Computed properties of HfZrRe4 (F-43m)

HfZrRe4 was modelled from HfZrW4 (F-43m) by replacing W by Re.

Method
Structure relaxed by r2SCAN in our DFT code. Relaxed separately: the hybrid HSE06 (our DFT code).

Computing times, on virtual CPUs of a shared AMD EPYC server
Method | k-points | One run
r2SCAN (our DFT code) | 9×9×9 | 39 s on 1 CPU
mBEEF (VASP) | 9×9×9 | not given
TPSS (VASP) | 9×9×9 | not given
HSE06 (our DFT code) | 7×7×7 | 49 s on 6 CPUs
One run is the wall time to compute the 6-atom cell from scratch, at fixed geometry with those k-points, plus any analysis of its bands, orbitals and charges, which differs between methods.

The plasma energy is the unscreened one, from the bands' slopes on the Fermi surface, which was sampled on a fine grid of its own, and not on the k-mesh. It is not the plasmon's energy, which is shifted by transitions between bands. Among metals that have been measured, Drude fits to optical data mostly come within 10% of such values for simple and noble metals. They are up to about 40% lower for transition metals and their compounds, and lower still for strongly correlated ones. Spin-orbit coupling can matter with Hf and Re: in tests on metals with 5d elements, it lowered the plasma energy by 5% typically and 17% at most. The product ρλ of resistivity and mean free path follows from the Fermi surface alone, which was sampled on a fine grid of its own, and not on the k-mesh. It assumes one mean free path λ for all electrons, and gives neither ρ nor λ by itself. The smaller it is, the less resistivity a thin film's or wire's surfaces add. As a guide to real films it is rough: among metals that have been measured, fits to resistivity against thickness match it for some, and are larger for most, at times tenfold. Spin-orbit coupling can matter with Hf and Re: in tests on W and Pt, it raised ρλ by 10 to 25%. HSE06 tends to make a metal's bands too wide and its moments too large, so a GGA is often nearer to measurement.

Structure
The crystal is cubic (F-43m). Its primitive cell in extended XYZ format, in Å:
6
Lattice="0 3.7253 3.7253 3.7253 0 3.7253 3.7253 3.7253 0" pbc="T T T"
Zr 5.588 5.588 5.588
Hf 0 0 0
Re 4.657 2.793 4.657
Re 4.657 4.657 2.793
Re 2.793 2.793 2.793
Re 2.793 4.657 4.657

Properties
Formation energy (eV/atom): r2SCAN gives −0.384, HSE06 gives −0.390
Volume per atom (Å³): r2SCAN gives 17.23, HSE06 gives 17.11
Drude plasma energy (mean over directions), in eV: r2SCAN gives 5.65
Resistivity times mean free path, ρλ (mean over directions), in 10⁻¹⁶ Ω m²: r2SCAN gives 7.3

It has no band gap in r2SCAN, and the states at the Fermi level are mainly Re d. It has none in HSE06 either.

Stability
At 0 K, r2SCAN finds no imaginary vibration in a supercell of 48 atoms.